Relaxed structures: AgZn4

One point defect at a time was put into AgZn4: Ag vacancy; Zn-on-Ag antisite. The perfect cell has 30 atoms. Its lattice was held, and the atoms relaxed.

AgZn4 (C2/m), relaxed in r2SCAN:
{"group": "C2/m", "cell": {"a": 8.703, "b": 3.871, "c": 6.154, "beta": 135.0}, "sites": [["Ag", "2a", 0, 0, 0], ["Zn", "4i", 0.0963, 0.5, 0.4008], ["Zn", "4i", 0.1949, 0, 0.7908]]}

AgZn4 (C2/m), relaxed in PBEsol:
{"group": "C2/m", "cell": {"a": 8.664, "b": 3.842, "c": 6.126, "beta": 135.0}, "sites": [["Ag", "2a", 0, 0, 0], ["Zn", "4i", 0.097, 0.5, 0.4014], ["Zn", "4i", 0.1951, 0, 0.7918]]}

A neutral Ag vacancy in AgZn4 (C2/m), 30-atom cell, relaxed in r2SCAN:
{"group": "C2/m", "cell": {"a": 8.703, "b": 11.614, "c": 8.703, "beta": 90.0}, "sites": [["Ag", "2d", 0, 0.5, 0.5], ["Ag", "4g", 0, 0.3309, 0], ["Ag", "4h", 0, 0.1654, 0.5], ["Zn", "4i", 0.0975, 0, 0.7059], ["Zn", "4i", 0.1075, 0.5, 0.1986], ["Zn", "4i", 0.1996, 0, 0.394], ["Zn", "4i", 0.2054, 0.5, 0.9003], ["Zn", "8j", 0.103, 0.333, 0.7016], ["Zn", "8j", 0.105, 0.1631, 0.194], ["Zn", "8j", 0.1923, 0.1598, 0.8985], ["Zn", "8j", 0.2007, 0.3317, 0.3945]]}

A neutral Ag vacancy in AgZn4 (C2/m), 30-atom cell, relaxed in PBEsol:
{"group": "C2/m", "cell": {"a": 8.664, "b": 11.525, "c": 8.664, "beta": 90.0}, "sites": [["Ag", "2d", 0, 0.5, 0.5], ["Ag", "4g", 0, 0.3312, 0], ["Ag", "4h", 0, 0.1653, 0.5], ["Zn", "4i", 0.0974, 0, 0.7066], ["Zn", "4i", 0.1067, 0.5, 0.199], ["Zn", "4i", 0.2001, 0, 0.3949], ["Zn", "4i", 0.2056, 0.5, 0.9003], ["Zn", "8j", 0.1025, 0.3329, 0.7019], ["Zn", "8j", 0.1042, 0.163, 0.1943], ["Zn", "8j", 0.1929, 0.1601, 0.8993], ["Zn", "8j", 0.2009, 0.3317, 0.3948]]}

A neutral Zn-on-Ag antisite in AgZn4 (C2/m), 30-atom cell, relaxed in r2SCAN:
{"group": "C2/m", "cell": {"a": 8.703, "b": 11.614, "c": 8.703, "beta": 90.0}, "sites": [["Ag", "2d", 0, 0.5, 0.5], ["Ag", "4g", 0, 0.3364, 0], ["Ag", "4h", 0, 0.1645, 0.5], ["Zn", "2a", 0, 0, 0], ["Zn", "4i", 0.1023, 0, 0.7037], ["Zn", "4i", 0.1029, 0.5, 0.2025], ["Zn", "4i", 0.2015, 0, 0.3969], ["Zn", "4i", 0.2061, 0.5, 0.8988], ["Zn", "8j", 0.1035, 0.1663, 0.1973], ["Zn", "8j", 0.1053, 0.3332, 0.7005], ["Zn", "8j", 0.1978, 0.1652, 0.8964], ["Zn", "8j", 0.1995, 0.3324, 0.3956]]}

A neutral Zn-on-Ag antisite in AgZn4 (C2/m), 30-atom cell, relaxed in PBEsol:
{"group": "C2/m", "cell": {"a": 8.664, "b": 11.525, "c": 8.664, "beta": 90.0}, "sites": [["Ag", "2d", 0, 0.5, 0.5], ["Ag", "4g", 0, 0.3362, 0], ["Ag", "4h", 0, 0.1648, 0.5], ["Zn", "2a", 0, 0, 0], ["Zn", "4i", 0.1021, 0, 0.7036], ["Zn", "4i", 0.1031, 0.5, 0.2025], ["Zn", "4i", 0.2016, 0, 0.3971], ["Zn", "4i", 0.2057, 0.5, 0.8986], ["Zn", "8j", 0.1031, 0.1665, 0.1981], ["Zn", "8j", 0.1044, 0.3332, 0.7009], ["Zn", "8j", 0.1984, 0.1654, 0.8969], ["Zn", "8j", 0.2001, 0.3325, 0.3964]]}
